Trigonal SnSc4S7 from first principles

This crystal was built from SnSb4Te7 (P-3m1) by replacing Sb by Sc, then replacing Te by S.

How was it computed?
The geometry is from r2SCAN+rVV10 (our DFT code, 500 eV cutoff) under symmetry constraints. Single-point runs followed with the hybrid HSE06 (our DFT code). Values from rVV10 (our DFT code) follow a separate relaxation.

Computing times, on virtual CPUs of a shared AMD EPYC server
Method | k-points | One run
r2SCAN+rVV10 (our DFT code) | 7×7×1 | 23 s on 1 CPU
r2SCAN+rVV10 (VASP) | 7×7×1 | not given
rVV10 (our DFT code) | 7×7×1 | 17 s on 1 CPU
HSE06 (our DFT code) | 4×4×1 | 34 s on 1 CPU
One run is the wall time to compute the 12-atom cell from scratch, at fixed geometry with those k-points, plus any analysis of its bands, orbitals and charges, which differs between methods.

The formation energy's elemental references include the S8 molecule.

Where are the atoms?
data_SnSc4S7
_symmetry_space_group_name_H-M 'P-3m1'
_symmetry_Int_Tables_number 164
_cell_length_a 3.763
_cell_length_b 3.763
_cell_length_c 21.36
_cell_angle_alpha 90
_cell_angle_beta 90
_cell_angle_gamma 120
loop_
_atom_site_label
_atom_site_fract_x
_atom_site_fract_y
_atom_site_fract_z
Sn1 0 0 0
Sc1 0.3333 0.6667 0.1653
Sc2 0.3333 0.6667 0.421
S1 0 0 0.5
S2 0 0 0.2208
S3 0.6667 0.3333 0.3652
S4 0.6667 0.3333 0.0864

What is known of its stability?
At 0 K, r2SCAN+rVV10 finds no imaginary vibration at the zone centre.

What does the calculation predict?
Band gap (eV): r2SCAN+rVV10 gives 1.12, HSE06 gives 1.48, rVV10 gives 0.97
Formation energy (eV/atom): r2SCAN+rVV10 gives −1.905, rVV10 gives −1.757
Volume per atom (Å³): r2SCAN+rVV10 gives 21.83, rVV10 gives 22.27
Bulk modulus (GPa): rVV10 gives 42
Harmonic-mean electron mass (m_e): r2SCAN+rVV10 gives 2.328, rVV10 gives 2.439

In r2SCAN+rVV10 the gap is indirect; the valence edge is mainly S p and Sn s; the conduction edge is mainly Sn p and Sc d.